Relaxed structures from a DFT study of As on Al's site in AlF3 (R-3c)

They can include metastable forms and reference structures, such as a clean host or a free molecule. Learned potentials proposed many of the starting structures, and made any amorphous part.

A periodic cell (16 Al and 48 F atoms), relaxed in r2SCAN:
64
Lattice="-4.884 -8.4593 0 -9.768 0 0 -4.884 -2.8198 -8.323" pbc="T T T"
F -14.229 -9.869 -7.283
F -9.345 -9.869 -7.283
F -16.084 -8.12 -7.283
F -11.2 -8.12 -7.283
F -13.642 -7.388 -7.283
F -8.758 -7.388 -7.283
F -11.787 -5.64 -7.283
F -6.903 -5.64 -7.283
F -13.642 -3.891 -7.283
F -8.758 -3.891 -7.283
F -11.2 -3.159 -7.283
F -6.316 -3.159 -7.283
Al -14.652 -8.459 -6.242
Al -9.768 -8.459 -6.242
Al -12.21 -4.23 -6.242
Al -7.326 -4.23 -6.242
F -15.662 -9.53 -5.202
F -10.778 -9.53 -5.202
F -13.22 -8.798 -5.202
F -8.336 -8.798 -5.202
F -15.075 -7.049 -5.202
F -10.191 -7.049 -5.202
F -13.22 -5.301 -5.202
F -8.336 -5.301 -5.202
F -10.778 -4.569 -5.202
F -5.894 -4.569 -5.202
F -12.633 -2.82 -5.202
F -7.749 -2.82 -5.202
Al -9.768 -5.64 -4.162
Al -4.884 -5.64 -4.162
Al -7.326 -1.41 -4.162
Al -2.442 -1.41 -4.162
F -11.787 -8.459 -3.121
F -6.903 -8.459 -3.121
F -13.642 -6.71 -3.121
F -8.758 -6.71 -3.121
F -11.2 -5.979 -3.121
F -6.316 -5.979 -3.121
F -9.345 -4.23 -3.121
F -4.461 -4.23 -3.121
F -11.2 -2.481 -3.121
F -6.316 -2.481 -3.121
F -8.758 -1.749 -3.121
F -3.874 -1.749 -3.121
Al -12.21 -7.049 -2.081
Al -7.326 -7.049 -2.081
Al -9.768 -2.82 -2.081
Al -4.884 -2.82 -2.081
F -13.22 -8.12 -1.04
F -8.336 -8.12 -1.04
F -10.778 -7.388 -1.04
F -5.894 -7.388 -1.04
F -12.633 -5.64 -1.04
F -7.749 -5.64 -1.04
F -10.778 -3.891 -1.04
F -5.894 -3.891 -1.04
F -8.336 -3.159 -1.04
F -3.452 -3.159 -1.04
F -10.191 -1.41 -1.04
F -5.307 -1.41 -1.04
Al -7.326 -4.23 0
Al -2.442 -4.23 0
Al -4.884 0 0
Al 0 0 0

A periodic cell (15 Al, 1 As and 48 F atoms, charge +2), relaxed in r2SCAN:
64
Lattice="-4.884 -8.4593 0 -9.768 0 0 -4.884 -2.8198 -8.323" pbc="T T T"
F -9.21 -9.979 -7.326
F -14.269 -9.882 -7.282
F -11.145 -8.162 -7.331
F -16.072 -8.077 -7.281
F -13.607 -7.419 -7.279
F -8.756 -7.411 -7.262
F -11.805 -5.634 -7.255
F -6.895 -5.574 -7.33
F -13.798 -3.954 -7.331
F -8.741 -3.876 -7.255
F -11.256 -3.183 -7.325
F -6.288 -2.992 -7.332
Al -14.65 -8.459 -6.24
Al -9.801 -8.361 -6.173
Al -7.392 -4.309 -6.172
Al -12.107 -4.248 -6.173
F -15.687 -9.509 -5.203
F -10.772 -9.534 -5.241
F -13.222 -8.83 -5.2
F -8.374 -8.793 -5.195
F -15.043 -7.038 -5.2
F -10.308 -6.997 -5.193
F -8.319 -5.43 -5.19
F -13.198 -5.27 -5.203
F -5.888 -4.568 -5.249
F -10.673 -4.491 -5.191
F -7.729 -2.856 -5.197
F -12.635 -2.816 -5.248
Al -14.65 -5.639 -4.163
Al -9.767 -5.64 -4.161
Al -12.207 -1.41 -4.163
Al -7.324 -1.41 -4.163
F -6.898 -8.463 -3.077
F -11.801 -8.423 -3.13
F -8.861 -6.788 -3.132
F -13.645 -6.71 -3.077
F -6.335 -6.008 -3.123
F -11.216 -5.851 -3.132
F -9.226 -4.283 -3.13
F -4.489 -4.241 -3.126
F -11.158 -2.487 -3.13
F -6.309 -2.449 -3.125
F -3.845 -1.771 -3.123
F -8.76 -1.747 -3.085
Al -12.143 -6.973 -2.15
Al -7.425 -7.031 -2.152
Al -9.732 -2.916 -2.151
Al -4.882 -2.82 -2.085
F -10.79 -7.404 -1.071
F -7.725 -5.645 -1.069
F -10.776 -3.867 -1.062
F -13.24 -8.286 -0.998
F -8.273 -8.097 -0.999
F -5.73 -7.325 -0.998
F -12.638 -5.706 -0.994
F -5.925 -3.86 -1.045
F -3.46 -3.203 -1.044
F -8.386 -3.117 -0.995
F -5.261 -1.397 -1.044
F -10.319 -1.301 -1.003
As -14.647 -8.459 -0.004
Al -12.208 -4.23 -0.001
Al -7.324 -4.229 -0.001
Al -4.881 0 -0.001

A periodic cell (15 Al, 1 As and 48 F atoms), relaxed in r2SCAN:
64
Lattice="-4.884 -8.4593 0 -9.768 0 0 -4.884 -2.8198 -8.323" pbc="T T T"
F -14.256 -9.891 -7.278
F -11.16 -8.162 -7.329
F -16.08 -8.1 -7.282
F -13.618 -7.415 -7.279
F -6.896 -5.603 -7.327
F -11.24 -3.183 -7.32
F -9.106 -9.75 -7.182
F -8.748 -7.313 -7.246
F -11.723 -5.698 -7.246
F -13.647 -4.159 -7.19
F -8.835 -3.933 -7.249
F -6.545 -3.034 -7.191
Al -14.652 -8.468 -6.251
Al -9.754 -8.409 -6.21
Al -12.166 -4.275 -6.211
Al -7.383 -4.26 -6.212
F -10.78 -9.552 -5.243
F -15.686 -9.514 -5.219
F -13.23 -8.837 -5.216
F -15.047 -7.051 -5.218
F -10.261 -7.029 -5.202
F -8.326 -5.386 -5.202
F -5.877 -4.574 -5.249
F -10.72 -4.53 -5.201
F -12.643 -2.815 -5.246
F -8.356 -8.727 -5.104
F -13.146 -5.332 -5.115
F -7.804 -2.884 -5.111
Al -14.654 -5.648 -4.171
Al -9.77 -5.648 -4.168
Al -12.21 -1.419 -4.169
Al -7.325 -1.418 -4.171
F -11.736 -8.414 -3.224
F -6.393 -5.967 -3.227
F -11.18 -2.56 -3.222
F -6.894 -8.484 -3.09
F -8.819 -6.764 -3.133
F -13.662 -6.72 -3.093
F -11.212 -5.911 -3.13
F -9.279 -4.267 -3.132
F -4.492 -4.246 -3.124
F -6.306 -2.461 -3.125
F -3.855 -1.784 -3.124
F -8.752 -1.746 -3.099
Al -12.162 -7.036 -2.126
Al -7.37 -7.025 -2.128
Al -9.774 -2.881 -2.125
Al -4.885 -2.83 -2.089
F -13.018 -8.259 -1.152
F -5.882 -7.152 -1.157
F -10.399 -1.526 -1.151
F -10.716 -7.371 -1.086
F -7.805 -5.605 -1.09
F -10.786 -3.966 -1.086
F -5.913 -3.887 -1.06
F -3.456 -3.193 -1.061
F -5.286 -1.408 -1.062
F -8.302 -8.116 -1.019
F -12.642 -5.689 -1.011
F -8.366 -3.141 -1.012
Al -12.211 -4.236 -0.008
Al -7.323 -4.24 -0.007
As -9.767 -0.007 -0.002
Al -4.887 -0.011 -0.008

A periodic cell (15 Al, 1 As and 48 F atoms, charge -2), relaxed in r2SCAN:
64
Lattice="-4.884 -8.4593 0 -9.768 0 0 -4.884 -2.8198 -8.323" pbc="T T T"
As -9.487 -10.548 -7.847
F -17.532 -9.996 -7.451
F -14.283 -9.892 -7.269
F -16.076 -8.057 -7.275
F -11.335 -8.087 -7.259
F -8.808 -7.474 -7.349
F -13.715 -7.379 -7.282
F -11.867 -5.669 -7.266
F -6.982 -5.678 -7.309
F -8.795 -3.93 -7.291
F -11.126 -3.326 -7.283
F -6.493 -3.059 -7.189
F -13.737 -3.928 -6.988
Al -9.843 -8.588 -6.285
Al -14.69 -8.473 -6.252
Al -7.332 -4.235 -6.269
Al -12.23 -4.253 -6.208
F -10.178 -7.086 -5.253
F -10.836 -9.634 -5.188
F -15.704 -9.505 -5.198
F -13.262 -8.852 -5.248
F -15.075 -7.075 -5.193
F -8.343 -5.334 -5.217
F -10.773 -4.609 -5.213
F -5.885 -4.611 -5.239
F -8.399 -8.814 -5.148
F -13.169 -5.364 -5.086
F -7.827 -2.902 -5.108
F -12.604 -2.848 -5.138
Al -9.774 -5.666 -4.177
Al -4.905 -5.672 -4.153
Al -7.38 -1.436 -4.156
Al -2.465 -1.404 -4.142
F -11.682 -8.38 -3.394
F -6.444 -5.939 -3.266
F -11.216 -5.99 -3.16
F -11.231 -2.545 -3.207
F -6.929 -8.449 -3.1
F -13.692 -6.756 -3.1
F -8.798 -6.752 -3.138
F -4.535 -4.252 -3.111
F -9.379 -4.236 -3.128
F -6.366 -2.477 -3.077
F -3.899 -1.782 -3.11
F -8.808 -1.747 -3.146
Al -12.166 -7.151 -2.131
Al -7.351 -6.995 -2.076
Al -9.849 -2.776 -2.05
Al -4.926 -2.839 -2.077
F -12.796 -8.508 -1.346
F -10.648 -7.346 -1.107
F -5.947 -6.876 -1.117
F -12.641 -5.691 -1.126
F -7.96 -5.55 -1.107
F -10.819 -4.005 -1.092
F -3.498 -3.219 -1.065
F -10.449 -1.522 -1.106
F -5.278 -1.409 -1.073
F -8.3 -8.103 -1.012
F -5.958 -3.883 -1.031
F -8.39 -3.119 -1.036
Al -12.24 -4.288 -0.039
Al -7.419 -4.221 -0.02
Al -4.886 -0.012 -0.016

A periodic cell (15 Al, 1 As and 48 F atoms, charge -4), relaxed in r2SCAN:
64
Lattice="-4.884 -8.4593 0 -9.768 0 0 -4.884 -2.8198 -8.323" pbc="T T T"
Al -12.299 -6.992 -8.272
Al -9.803 -2.867 -8.28
F -16.043 -8.112 -7.285
F -8.799 -7.541 -7.284
F -7.04 -5.771 -7.257
F -6.537 -3.231 -7.251
F -14.242 -9.913 -7.226
F -11.267 -7.955 -7.221
F -13.695 -7.382 -7.197
F -11.809 -5.608 -7.242
F -8.899 -4.003 -7.215
F -11.205 -3.171 -7.225
F -13.747 -4.065 -7.103
F -17.992 -9.906 -6.979
Al -9.726 -9.074 -6.798
Al -7.36 -4.295 -6.252
Al -14.695 -8.492 -6.224
Al -12.326 -4.21 -6.221
F -10.833 -9.716 -5.47
F -15.765 -9.519 -5.233
F -13.279 -8.864 -5.213
F -15.094 -7.114 -5.152
F -10.263 -6.964 -5.157
F -5.925 -4.675 -5.194
F -13.201 -5.395 -5.085
F -8.356 -5.305 -5.138
F -10.845 -4.524 -5.145
F -7.833 -2.901 -5.136
F -8.576 -8.805 -4.97
F -12.724 -2.895 -5.047
Al -12.181 -9.897 -4.252
Al -7.433 -9.844 -4.167
Al -14.66 -5.698 -4.103
Al -9.829 -5.682 -4.133
F -11.627 -8.427 -3.425
F -11.191 -2.5 -3.269
F -6.394 -6.011 -3.19
F -4.517 -4.203 -3.177
F -6.234 -2.435 -3.238
F -6.964 -8.467 -3.119
F -13.589 -6.802 -3.147
F -9.407 -4.228 -3.085
F -8.701 -1.791 -3.13
F -8.762 -6.688 -3.017
F -11.225 -6.005 -3.041
F -3.826 -1.804 -2.963
Al -12.166 -7.259 -2.058
Al -4.935 -2.851 -2.066
Al -9.865 -2.76 -2.061
Al -7.311 -7.07 -1.94
F -12.582 -8.686 -1.249
F -5.007 -5.538 -1.202
F -10.595 -7.36 -1.063
F -10.919 -3.955 -1.101
F -6.207 -3.6 -1.122
F -10.507 -1.505 -1.149
F -8.357 -8.204 -0.968
F -12.458 -5.836 -0.984
F -7.902 -5.536 -1.023
F -3.582 -3.312 -1.002
F -5.284 -1.417 -1.039
F -8.543 -3.15 -0.923
As -5.328 -7.352 -0.661
Al -12.283 -4.363 -0.005

A periodic cell (15 Al, 1 As and 48 F atoms, charge -1, atomic moments summing to 0.7 μB), relaxed in r2SCAN:
64
Lattice="-4.884 -8.4593 0 -9.768 0 0 -4.884 -2.8198 -8.323" pbc="T T T"
As -4.889 -2.827 -8.32
F -14.249 -9.903 -7.271
F -16.081 -8.102 -7.273
F -11.116 -8.15 -7.347
F -13.604 -7.436 -7.272
F -11.719 -5.704 -7.254
F -6.86 -5.634 -7.314
F -11.234 -3.184 -7.327
F -6.624 -3.085 -7.253
F -8.753 -7.153 -7.226
F -13.652 -4.216 -7.186
F -8.87 -3.968 -7.25
F -8.716 -9.495 -7.112
Al -14.656 -8.474 -6.258
Al -9.677 -8.397 -6.227
Al -12.187 -4.266 -6.228
Al -7.379 -4.274 -6.239
F -10.766 -9.547 -5.27
F -5.873 -4.574 -5.25
F -12.675 -2.799 -5.277
F -15.694 -9.499 -5.229
F -13.239 -8.848 -5.213
F -15.034 -7.051 -5.227
F -10.257 -7.033 -5.2
F -8.322 -5.38 -5.204
F -10.731 -4.552 -5.222
F -13.134 -5.33 -5.093
F -7.796 -2.889 -5.118
F -8.362 -8.649 -4.967
Al -14.651 -5.652 -4.175
Al -9.767 -5.655 -4.172
Al -12.207 -1.424 -4.173
Al -7.323 -1.423 -4.175
F -11.171 -2.659 -3.379
F -6.398 -5.977 -3.254
F -11.739 -8.419 -3.227
F -6.857 -8.507 -3.07
F -8.803 -6.757 -3.123
F -13.662 -6.731 -3.1
F -11.212 -5.93 -3.142
F -9.276 -4.276 -3.146
F -4.498 -4.255 -3.122
F -6.29 -2.46 -3.14
F -8.762 -1.762 -3.083
F -3.838 -1.807 -3.119
Al -12.162 -7.034 -2.107
Al -7.345 -7.042 -2.118
Al -9.848 -2.907 -2.123
Al -4.876 -2.832 -2.091
F -5.88 -7.091 -1.158
F -10.789 -1.793 -1.243
F -12.93 -8.215 -1.094
F -10.672 -7.341 -1.096
F -7.811 -5.603 -1.094
F -10.778 -4.143 -1.122
F -5.924 -3.872 -1.076
F -3.45 -3.198 -1.076
F -5.288 -1.403 -1.079
F -8.302 -8.123 -1.02
F -12.672 -5.665 -1.038
F -8.409 -3.158 -1.004
Al -12.208 -4.241 -0.014
Al -7.323 -4.243 -0.013
Al -4.885 -0.014 -0.013

A periodic cell (15 Al, 1 As and 48 F atoms, charge +1, atomic moments summing to 0.9 μB), relaxed in r2SCAN:
64
Lattice="-4.884 -8.4593 0 -9.768 0 0 -4.884 -2.8198 -8.323" pbc="T T T"
F -14.257 -9.889 -7.284
F -9.191 -9.864 -7.25
F -11.162 -8.16 -7.328
F -16.079 -8.099 -7.285
F -13.619 -7.418 -7.284
F -8.756 -7.378 -7.266
F -11.773 -5.666 -7.258
F -6.898 -5.6 -7.328
F -13.706 -4.042 -7.254
F -8.781 -3.904 -7.259
F -11.243 -3.184 -7.322
F -6.411 -3.043 -7.257
Al -14.652 -8.468 -6.248
Al -9.779 -8.407 -6.206
Al -12.153 -4.26 -6.206
Al -7.374 -4.278 -6.206
F -15.684 -9.52 -5.212
F -10.777 -9.545 -5.237
F -13.226 -8.832 -5.21
F -8.361 -8.772 -5.165
F -15.051 -7.05 -5.21
F -10.265 -7.026 -5.204
F -8.324 -5.391 -5.204
F -13.182 -5.308 -5.173
F -5.884 -4.576 -5.246
F -10.714 -4.527 -5.203
F -7.764 -2.866 -5.167
F -12.639 -2.82 -5.244
Al -14.653 -5.648 -4.17
Al -9.768 -5.648 -4.169
Al -12.211 -1.419 -4.169
Al -7.326 -1.419 -4.169
F -11.772 -8.43 -3.17
F -6.355 -5.989 -3.166
F -11.176 -2.523 -3.172
F -6.897 -8.477 -3.093
F -8.823 -6.769 -3.135
F -13.653 -6.719 -3.093
F -11.213 -5.904 -3.135
F -9.272 -4.27 -3.134
F -4.486 -4.247 -3.128
F -6.311 -2.464 -3.127
F -8.759 -1.75 -3.1
F -3.853 -1.777 -3.125
Al -12.163 -7.017 -2.132
Al -7.385 -7.037 -2.133
Al -9.758 -2.889 -2.132
Al -4.884 -2.829 -2.09
F -13.127 -8.253 -1.082
F -10.756 -7.393 -1.079
F -5.831 -7.256 -1.084
F -7.763 -5.63 -1.08
F -10.781 -3.918 -1.072
F -5.918 -3.879 -1.054
F -3.457 -3.197 -1.053
F -10.344 -1.432 -1.088
F -5.279 -1.408 -1.054
F -8.294 -8.113 -1.017
F -12.64 -5.696 -1.01
F -8.375 -3.135 -1.01
Al -12.21 -4.238 -0.007
Al -7.326 -4.238 -0.008
As -9.768 -0.008 -0.005
Al -4.885 -0.008 -0.008

A periodic cell (15 Al, 1 As and 48 F atoms, charge -1, atomic moments summing to 0.6 μB), relaxed in r2SCAN:
64
Lattice="-4.884 -8.4593 0 -9.768 0 0 -4.884 -2.8198 -8.323" pbc="T T T"
Al -9.782 -2.829 -8.307
F -14.24 -9.882 -7.253
F -9.133 -9.662 -7.324
F -16.104 -8.113 -7.256
F -11.244 -8.11 -7.298
F -13.674 -7.375 -7.262
F -8.78 -7.28 -7.267
F -11.705 -5.694 -7.261
F -6.9 -5.635 -7.318
F -8.866 -3.959 -7.25
F -11.215 -3.149 -7.267
F -13.637 -4.235 -7.194
F -6.607 -3.031 -7.201
Al -9.785 -8.436 -6.271
Al -14.668 -8.465 -6.237
Al -12.231 -4.268 -6.239
Al -7.351 -4.23 -6.248
F -10.792 -9.565 -5.264
F -15.697 -9.506 -5.195
F -13.238 -8.826 -5.213
F -15.058 -7.07 -5.168
F -10.252 -7.042 -5.225
F -8.341 -5.356 -5.226
F -5.899 -4.608 -5.197
F -10.77 -4.539 -5.214
F -12.676 -2.806 -5.233
F -8.378 -8.747 -5.138
F -13.144 -5.352 -5.063
F -7.827 -2.886 -5.087
Al -7.358 -9.868 -4.166
Al -9.79 -5.636 -4.211
Al -7.333 -1.422 -4.182
Al -14.648 -5.664 -4.131
F -11.708 -8.41 -3.266
F -8.825 -6.748 -3.181
F -9.318 -4.247 -3.16
F -11.212 -2.566 -3.242
F -6.929 -8.462 -3.064
F -6.361 -5.99 -3.135
F -11.209 -5.93 -3.142
F -4.499 -4.247 -3.097
F -6.321 -2.459 -3.12
F -3.885 -1.774 -3.113
F -8.773 -1.723 -3.089
F -13.637 -6.746 -3.036
Al -12.1 -7.079 -2.09
Al -7.456 -6.99 -2.085
Al -9.813 -2.877 -2.125
Al -4.911 -2.827 -2.072
F -8.367 -8.158 -1.052
F -10.587 -7.271 -1.093
F -8.001 -5.508 -1.133
F -10.805 -4.017 -1.103
F -5.956 -3.9 -1.07
F -3.474 -3.203 -1.063
F -10.52 -1.614 -1.138
F -12.6 -8.397 -1.029
F -12.623 -5.711 -1.005
F -8.397 -3.099 -1.022
F -5.324 -1.413 -1.045
F -6.241 -6.967 -0.845
As -14.604 -8.345 -0.407
Al -7.384 -4.212 -0.01
Al -2.453 -4.245 -0.003

A periodic cell (15 Al, 1 As and 48 F atoms, charge -3, atomic moments summing to 0.6 μB), relaxed in r2SCAN:
64
Lattice="-4.884 -8.4593 0 -9.768 0 0 -4.884 -2.8198 -8.323" pbc="T T T"
Al -9.845 -2.846 -8.297
As -9.233 -10.213 -7.892
F -14.344 -9.879 -7.255
F -11.366 -8.105 -7.266
F -13.714 -7.363 -7.257
F -8.777 -7.254 -7.27
F -6.953 -5.568 -7.307
F -11.176 -3.388 -7.263
F -17.275 -9.876 -7.233
F -16.05 -7.9 -7.225
F -11.764 -5.749 -7.22
F -8.845 -3.912 -7.249
F -6.549 -2.993 -7.153
F -13.746 -4.289 -7.093
Al -9.838 -8.502 -6.315
Al -14.711 -8.455 -6.236
Al -12.312 -4.321 -6.224
Al -7.333 -4.168 -6.247
F -13.274 -8.845 -5.269
F -10.841 -9.58 -5.212
F -15.718 -9.496 -5.178
F -10.215 -7.047 -5.243
F -8.383 -5.287 -5.195
F -10.846 -4.59 -5.169
F -5.92 -4.62 -5.162
F -12.695 -2.883 -5.156
F -8.436 -8.767 -5.114
F -15.074 -7.091 -5.112
F -7.842 -2.877 -5.057
F -13.175 -5.419 -4.991
Al -12.254 -9.85 -4.165
Al -9.831 -5.635 -4.151
Al -2.513 -1.423 -4.181
Al -4.925 -5.68 -4.088
F -11.742 -8.31 -3.431
F -6.437 -5.959 -3.163
F -11.261 -2.535 -3.217
F -8.818 -1.714 -3.174
F -7.006 -8.463 -3.121
F -8.826 -6.723 -3.137
F -11.24 -6.006 -3.106
F -9.414 -4.205 -3.108
F -4.54 -4.247 -3.075
F -6.369 -2.441 -3.079
F -3.934 -1.784 -3.118
F -13.74 -6.758 -2.968
Al -7.425 -7.044 -2.05
Al -4.946 -2.825 -2.063
Al -12.241 -7.193 -2.01
Al -9.842 -2.705 -2.05
F -12.636 -8.714 -1.332
F -10.426 -1.403 -1.175
F -10.693 -7.322 -1.051
F -12.538 -5.584 -1.09
F -7.986 -5.548 -1.095
F -3.495 -3.157 -1.068
F -8.433 -8.14 -1.036
F -6.123 -7.129 -1.012
F -10.796 -3.88 -1.044
F -5.965 -3.903 -1.042
F -8.372 -3.106 -1.047
F -5.316 -1.431 -1.042
Al -7.43 -4.217 -0.012
Al -2.459 -4.18 -0.004

A periodic cell (37 Al, 1 As and 114 F atoms, charge +2), relaxed in r2SCAN:
152
Lattice="0 0 -12.4844 7.326 9.8692 4.1615 12.21 -1.4099 -4.1615" pbc="T T T"
F 12.771 -0.104 -15.645
Al 12.172 1.521 -14.476
F 11.206 0.331 -13.566
F 6.292 0.336 -13.539
F 8.756 1.044 -13.536
F 13.61 1.05 -13.543
F 11.738 2.878 -13.484
Al 4.88 -0.005 -12.482
Al 9.765 0.002 -12.477
Al 12.209 4.278 -12.441
F 10.786 -1.061 -11.454
F 3.386 -0.351 -11.465
F 8.333 -0.364 -11.461
F 5.265 1.404 -11.452
F 10.2 1.416 -11.458
F 8.337 3.133 -11.469
F 5.892 3.883 -11.471
F 18.126 8.291 -11.484
F 3.434 3.148 -11.449
F 13.214 3.173 -11.432
F 10.776 3.917 -11.412
F 15.667 3.918 -11.435
F 12.642 5.665 -11.414
F 15.712 7.406 -11.441
Al 4.869 2.833 -10.419
Al 9.759 2.824 -10.406
Al 14.651 2.829 -10.4
Al 12.214 7.069 -10.387
Al 17.016 6.962 -10.314
F 2.009 0 -9.406
F 6.88 0.012 -9.395
F 11.8 -0.003 -9.353
F 3.852 1.765 -9.374
F 8.743 1.751 -9.374
F 6.298 2.502 -9.391
F 9.325 4.248 -9.372
F 4.471 4.252 -9.378
F 6.326 6.032 -9.367
F 11.175 6.012 -9.353
F 16.706 8.443 -9.383
F 11.77 8.47 -9.358
F 13.652 1.744 -9.348
F 11.178 2.471 -9.347
F 14.207 4.216 -9.338
F 16.058 5.907 -9.322
F 13.634 6.709 -9.335
F 8.716 6.762 -9.342
Al 7.284 1.433 -8.365
Al 2.445 1.411 -8.316
Al 12.21 1.414 -8.329
Al 4.881 5.646 -8.322
Al 9.761 5.641 -8.323
Al 14.61 5.614 -8.28
F 3.452 0.327 -7.297
F 8.261 0.325 -7.322
F 10.78 1.032 -7.264
F 1.014 1.059 -7.292
F 5.87 1.082 -7.308
F 2.845 2.834 -7.298
F 7.743 2.825 -7.31
F 12.608 2.808 -7.27
F 5.91 4.608 -7.292
F 10.763 4.588 -7.267
F 15.639 4.554 -7.251
F 8.335 5.322 -7.288
F 13.192 5.295 -7.253
F 15.064 7.037 -7.27
F 5.329 7.112 -7.304
F 10.15 7.085 -7.279
F 8.178 8.732 -7.323
F 13.193 8.79 -7.273
F 13.215 0.33 -7.24
Al 9.653 0.022 -6.331
Al 7.345 4.236 -6.259
Al 0 0 -6.242
Al 4.891 0.005 -6.246
Al 12.191 4.223 -6.225
Al 9.882 8.437 -6.153
Al 14.645 8.454 -6.238
F 6.343 -0.331 -5.211
F 11.36 -0.272 -5.163
F 14.207 1.347 -5.18
F 4.471 1.422 -5.214
F 9.386 1.375 -5.206
F 11.201 3.137 -5.196
F 6.344 3.164 -5.231
F 3.896 3.905 -5.233
F 8.774 3.872 -5.217
F 13.626 3.851 -5.192
F 11.793 5.634 -5.174
F 16.691 5.625 -5.186
F 6.928 5.651 -5.214
F 8.755 7.428 -5.221
F 13.666 7.377 -5.177
F 18.522 7.4 -5.192
F 6.321 8.129 -5.244
F 11.275 8.134 -5.162
F 16.084 8.132 -5.187
Al 4.925 2.845 -4.204
Al 9.775 2.818 -4.161
Al 14.655 2.812 -4.162
Al 7.325 7.046 -4.155
Al 17.091 7.048 -4.168
Al 12.252 7.027 -4.119
F 3.478 2.551 -3.161
F 2.83 0.016 -3.102
F 7.766 -0.011 -3.127
F 10.821 1.698 -3.143
F 5.902 1.751 -3.149
F 8.361 2.447 -3.131
F 13.21 2.428 -3.117
F 5.329 4.243 -3.146
F 10.211 4.211 -3.112
F 15.065 4.207 -3.106
F 8.358 5.988 -3.138
F 13.238 5.957 -3.093
F 5.883 6.715 -3.137
F 10.793 6.708 -3.11
F 15.684 6.694 -3.11
F 12.656 8.447 -3.089
F 7.736 8.462 -3.131
F 17.527 8.459 -3.079
Al 2.519 1.497 -2.17
Al 7.322 1.39 -2.097
Al 4.885 5.63 -2.084
Al 9.777 5.636 -2.078
Al 14.667 5.626 -2.064
F 6.894 2.794 -1.07
F 8.759 4.543 -1.072
F 6.322 5.286 -1.052
F 1.411 0.17 -1.002
F 3.824 1.053 -1.043
F 3.869 4.541 -1.049
F 13.644 4.576 -1.013
F 11.199 5.327 -1.015
F 16.102 5.311 -1.035
F 9.336 7.043 -1.026
F 14.271 7.055 -1.031
F 11.203 8.822 -1.024
F 16.15 8.81 -1.019
F 8.75 9.521 -1.03
As 0 0.001 -0.001
Al 7.327 4.181 -0.042
Al 9.771 8.457 -0.007
Al 14.657 8.465 -0.002
F 7.798 5.582 1
F 5.926 7.41 1.058
F 10.78 7.415 1.052
F 8.33 8.128 1.082
F 13.244 8.123 1.055
Al 7.364 6.939 1.992
F 6.767 8.564 3.159
